Relaxed structures: W3Mo5

One point defect at a time was put into W3Mo5: Mo vacancy (site 1 of 4); Mo vacancy (site 2 of 4); W vacancy (next to 6 Mo and 2 W). The perfect cell has 32 atoms. Its lattice was held, and the atoms relaxed.

A neutral Mo vacancy (site 1 of 4) in W3Mo5 (Pmmm), 32-atom cell, relaxed in PBE (VASP):
{"group": "Fmmm", "cell": {"a": 8.97, "b": 12.678, "c": 17.952}, "sites": [["Mo", "4b", 0, 0, 0.5], ["Mo", "8c", 0, 0.25, 0.25], ["Mo", "8h", 0, 0.2495, 0], ["Mo", "8i", 0, 0, 0.2502], ["Mo", "16m", 0, 0.1246, 0.124], ["Mo", "16m", 0, 0.1246, 0.3749], ["Mo", "16o", 0.2485, 0.1241, 0], ["W", "16j", 0.25, 0.25, 0.1244], ["W", "16k", 0.25, 0.1252, 0.25], ["W", "16n", 0.2476, 0, 0.1236]]}

A neutral Mo vacancy (site 2 of 4) in W3Mo5 (Pmmm), 32-atom cell, relaxed in PBE (VASP):
{"group": "Fmm2", "cell": {"a": 8.97, "b": 12.678, "c": 17.952}, "sites": [["Mo", "4a", 0, 0, 0.0001], ["Mo", "4a", 0, 0, 0.2496], ["Mo", "4a", 0, 0, 0.75], ["Mo", "8b", 0.25, 0.25, 0.1247], ["Mo", "8c", 0, 0.1245, 0.8747], ["Mo", "8c", 0, 0.1245, 0.3762], ["Mo", "8c", 0, 0.1245, 0.6237], ["Mo", "8c", 0, 0.1245, 0.1252], ["Mo", "8c", 0, 0.2497, 0.5002], ["Mo", "8c", 0, 0.25, 0.7499], ["Mo", "8d", 0.2474, 0, 0.6239], ["W", "8b", 0.25, 0.25, 0.3754], ["W", "8d", 0.2474, 0, 0.3761], ["W", "16e", 0.2478, 0.1238, 0.5002], ["W", "16e", 0.25, 0.1253, 0.7498]]}

A neutral W vacancy (next to 6 Mo and 2 W) in W3Mo5 (Pmmm), 32-atom cell, relaxed in PBE (VASP):
{"group": "Fmm2", "cell": {"a": 8.97, "b": 12.678, "c": 17.952}, "sites": [["Mo", "8b", 0.25, 0.25, 0.0003], ["Mo", "8b", 0.25, 0.25, 0.2494], ["Mo", "8c", 0, 0.1244, 0.7504], ["Mo", "8c", 0, 0.1246, 0.2492], ["Mo", "8d", 0.2477, 0, 0.2485], ["Mo", "8d", 0.2481, 0, 0.0013], ["Mo", "16e", 0.2476, 0.124, 0.1251], ["Mo", "16e", 0.2498, 0.1252, 0.8749], ["W", "4a", 0, 0, 0.3745], ["W", "4a", 0, 0, 0.6251], ["W", "4a", 0, 0, 0.875], ["W", "8c", 0, 0.1242, 0.0014], ["W", "8c", 0, 0.1247, 0.4996], ["W", "8c", 0, 0.2497, 0.6252], ["W", "8c", 0, 0.25, 0.8746]]}
